Relaxed structures: TiBiRu2O6

Biaxial strain was applied to TiBiRu2O6 in the (11-20) plane. Positive strain is tensile. Indices refer to the conventional cell of the ordered crystal (R3). The atoms and the rest of the lattice relaxed, so that the only stress is the imposed one.

TiBiRu2O6 (R3), spin-polarized, relaxed in PBEsol (VASP):
{"group": "R3", "cell": {"a": 5.137, "c": 15.142}, "sites": [["Bi", "3a", 0, 0, 0.4932], ["O", "9b", 0.0017, 0.3169, 0.7043], ["O", "9b", 0.0264, 0.6234, 0.5565], ["Ru", "3a", 0, 0, 0.296], ["Ru", "3a", 0, 0, 0.7891], ["Ti", "3a", 0, 0, 0.9855]]}

TiBiRu2O6 (R3), +1% biaxial strain in the (11-20) plane, spin-polarized, relaxed in PBEsol (VASP):
10
Lattice="-4.4068 2.9111 2.4617 -1.0221 5.8239 -0.016 -4.4819 2.9124 -2.5905" pbc="T T T"
O -6.301 7.238 -1.854
O -5.724 4.107 -1.157
O -3.001 6.34 -0.91
Ru -2.092 2.454 -0.052
Ru -6.962 8.214 -0.124
Bi -5.029 5.914 -0.038
Ti -0.169 0.164 0.053
O -5.038 8.327 0.71
O -7.393 6.374 0.801
O -4.414 5.075 1.899

TiBiRu2O6 (R3), +2% biaxial strain in the (11-20) plane, spin-polarized, relaxed in PBEsol (VASP):
10
Lattice="-4.4438 2.9365 2.4079 -1.0323 5.8815 -0.027 -4.5332 2.9447 -2.5722" pbc="T T T"
O -6.364 7.303 -1.872
O -5.79 4.159 -1.147
O -3.024 6.413 -0.902
Ru -7.027 8.3 -0.162
Ru -2.113 2.48 -0.071
Bi -5.083 5.978 -0.054
Ti -0.189 0.163 0.069
O -7.472 6.45 0.739
O -5.086 8.387 0.657
O -4.436 5.11 1.854

TiBiRu2O6 (R3), +3% biaxial strain in the (11-20) plane, spin-polarized, relaxed in PBEsol (VASP):
10
Lattice="-4.4892 2.9614 2.371 -1.0426 5.9392 -0.036 -4.5762 2.9775 -2.5433" pbc="T T T"
O -6.424 7.378 -1.869
O -5.846 4.203 -1.121
O -3.05 6.488 -0.891
Ru -7.094 8.384 -0.174
Ru -2.135 2.507 -0.079
Bi -5.138 6.038 -0.063
Ti -0.204 0.165 0.073
O -5.132 8.449 0.622
O -7.55 6.522 0.704
O -4.471 5.145 1.827

TiBiRu2O6 (R3), +3% biaxial strain in the (11-20) plane, other dimensions held, spin-polarized, relaxed in PBEsol (VASP):
10
Lattice="-4.5324 2.9694 2.5687 -1.0424 5.9392 0 -4.5324 2.9694 -2.5687" pbc="T T T"
O -6.399 7.439 -1.763
O -5.779 4.155 -1.084
O -3.067 6.474 -0.871
Ti -0.176 0.162 -0.004
Ru -2.128 2.507 -0.011
Bi -5.14 6.018 0.011
Ru -7.116 8.379 0.008
O -5.136 8.482 0.816
O -7.542 6.502 0.898
O -4.555 5.16 1.999
